Relaxed structures: Zr2Ag2In3Sn

In Zr2Ag2In3Sn, every In atom was replaced by Mg, Ga or Tl. Each began in the structure of Zr2Ag2In3Sn, and the atoms and the lattice relaxed within its symmetry.

Zr2Ag2In3Sn (Fmmm), relaxed in HISS:
{"group": "Fmmm", "cell": {"a": 8.419, "b": 8.777, "c": 8.955}, "sites": [["Ag", "8d", 0.25, 0, 0.25], ["In", "4b", 0, 0, 0.5], ["In", "8c", 0, 0.25, 0.25], ["Sn", "4a", 0, 0, 0], ["Zr", "8e", 0.25, 0.25, 0]]}

Zr2Ag2Mg3Sn (Fmmm), relaxed in PBEsol:
{"group": "Fmmm", "cell": {"a": 8.2, "b": 8.505, "c": 9.119}, "sites": [["Ag", "8c", 0, 0.25, 0.25], ["Mg", "4b", 0, 0, 0.5], ["Mg", "8d", 0.25, 0, 0.25], ["Sn", "4a", 0, 0, 0], ["Zr", "8e", 0.25, 0.25, 0]]}

Zr2Ag2Mg3Sn (Fmmm), relaxed in HSE06:
{"group": "Fmmm", "cell": {"a": 8.271, "b": 8.503, "c": 9.325}, "sites": [["Ag", "8c", 0, 0.25, 0.25], ["Mg", "4b", 0, 0, 0.5], ["Mg", "8d", 0.25, 0, 0.25], ["Sn", "4a", 0, 0, 0], ["Zr", "8e", 0.25, 0.25, 0]]}

Zr2Ag2Mg3Sn (Fmmm), relaxed in HISS:
{"group": "Fmmm", "cell": {"a": 8.279, "b": 8.473, "c": 9.348}, "sites": [["Ag", "8c", 0, 0.25, 0.25], ["Mg", "4b", 0, 0, 0.5], ["Mg", "8d", 0.25, 0, 0.25], ["Sn", "4a", 0, 0, 0], ["Zr", "8e", 0.25, 0.25, 0]]}

Zr2Ag2Ga3Sn (Fmmm), relaxed in PBEsol:
{"group": "Fmmm", "cell": {"a": 7.997, "b": 8.412, "c": 8.548}, "sites": [["Ag", "8e", 0.25, 0.25, 0], ["Ga", "4a", 0, 0, 0], ["Ga", "8c", 0, 0.25, 0.25], ["Sn", "4b", 0, 0, 0.5], ["Zr", "8d", 0.25, 0, 0.25]]}

Zr2Ag2Ga3Sn (Fmmm), relaxed in HSE06:
{"group": "Fmmm", "cell": {"a": 8.079, "b": 8.514, "c": 8.599}, "sites": [["Ag", "8e", 0.25, 0.25, 0], ["Ga", "4a", 0, 0, 0], ["Ga", "8c", 0, 0.25, 0.25], ["Sn", "4b", 0, 0, 0.5], ["Zr", "8d", 0.25, 0, 0.25]]}

Zr2Ag2Ga3Sn (Fmmm), relaxed in HISS:
{"group": "Fmmm", "cell": {"a": 8.067, "b": 8.49, "c": 8.573}, "sites": [["Ag", "8e", 0.25, 0.25, 0], ["Ga", "4a", 0, 0, 0], ["Ga", "8c", 0, 0.25, 0.25], ["Sn", "4b", 0, 0, 0.5], ["Zr", "8d", 0.25, 0, 0.25]]}

Zr2Ag2Tl3Sn (Fmmm), relaxed in PBEsol:
{"group": "Fmmm", "cell": {"a": 8.368, "b": 8.858, "c": 9.062}, "sites": [["Ag", "8d", 0.25, 0, 0.25], ["Sn", "4a", 0, 0, 0], ["Tl", "4b", 0, 0, 0.5], ["Tl", "8c", 0, 0.25, 0.25], ["Zr", "8e", 0.25, 0.25, 0]]}

Zr2Ag2Tl3Sn (Fmmm), relaxed in HSE06:
{"group": "Fmmm", "cell": {"a": 8.446, "b": 8.938, "c": 9.144}, "sites": [["Ag", "8d", 0.25, 0, 0.25], ["Sn", "4a", 0, 0, 0], ["Tl", "4b", 0, 0, 0.5], ["Tl", "8c", 0, 0.25, 0.25], ["Zr", "8e", 0.25, 0.25, 0]]}

Zr2Ag2Tl3Sn (Fmmm), relaxed in HISS:
{"group": "Fmmm", "cell": {"a": 8.433, "b": 8.912, "c": 9.119}, "sites": [["Ag", "8d", 0.25, 0, 0.25], ["Sn", "4a", 0, 0, 0], ["Tl", "4b", 0, 0, 0.5], ["Tl", "8c", 0, 0.25, 0.25], ["Zr", "8e", 0.25, 0.25, 0]]}

Zr2Ag2Mg3Sn (Fmmm), held on the lattice of Zr2Ag2In3Sn, relaxed in r2SCAN:
{"group": "Fmmm", "cell": {"a": 8.429, "b": 8.791, "c": 8.993}, "sites": [["Ag", "8d", 0.25, 0, 0.25], ["Mg", "4b", 0, 0, 0.5], ["Mg", "8c", 0, 0.25, 0.25], ["Sn", "4a", 0, 0, 0], ["Zr", "8e", 0.25, 0.25, 0]]}

Zr2Ag2Mg3Sn (Fmmm), held on the lattice of Zr2Ag2In3Sn, relaxed in PBEsol:
{"group": "Fmmm", "cell": {"a": 8.346, "b": 8.714, "c": 8.897}, "sites": [["Ag", "8d", 0.25, 0, 0.25], ["Mg", "4b", 0, 0, 0.5], ["Mg", "8c", 0, 0.25, 0.25], ["Sn", "4a", 0, 0, 0], ["Zr", "8e", 0.25, 0.25, 0]]}

Zr2Ag2Mg3Sn (Fmmm), held on the lattice of Zr2Ag2In3Sn, relaxed in HSE06:
{"group": "Fmmm", "cell": {"a": 8.428, "b": 8.802, "c": 8.981}, "sites": [["Ag", "8d", 0.25, 0, 0.25], ["Mg", "4b", 0, 0, 0.5], ["Mg", "8c", 0, 0.25, 0.25], ["Sn", "4a", 0, 0, 0], ["Zr", "8e", 0.25, 0.25, 0]]}

Zr2Ag2Mg3Sn (Fmmm), held on the lattice of Zr2Ag2In3Sn, relaxed in HISS:
{"group": "Fmmm", "cell": {"a": 8.419, "b": 8.775, "c": 8.956}, "sites": [["Ag", "8d", 0.25, 0, 0.25], ["Mg", "4b", 0, 0, 0.5], ["Mg", "8c", 0, 0.25, 0.25], ["Sn", "4a", 0, 0, 0], ["Zr", "8e", 0.25, 0.25, 0]]}
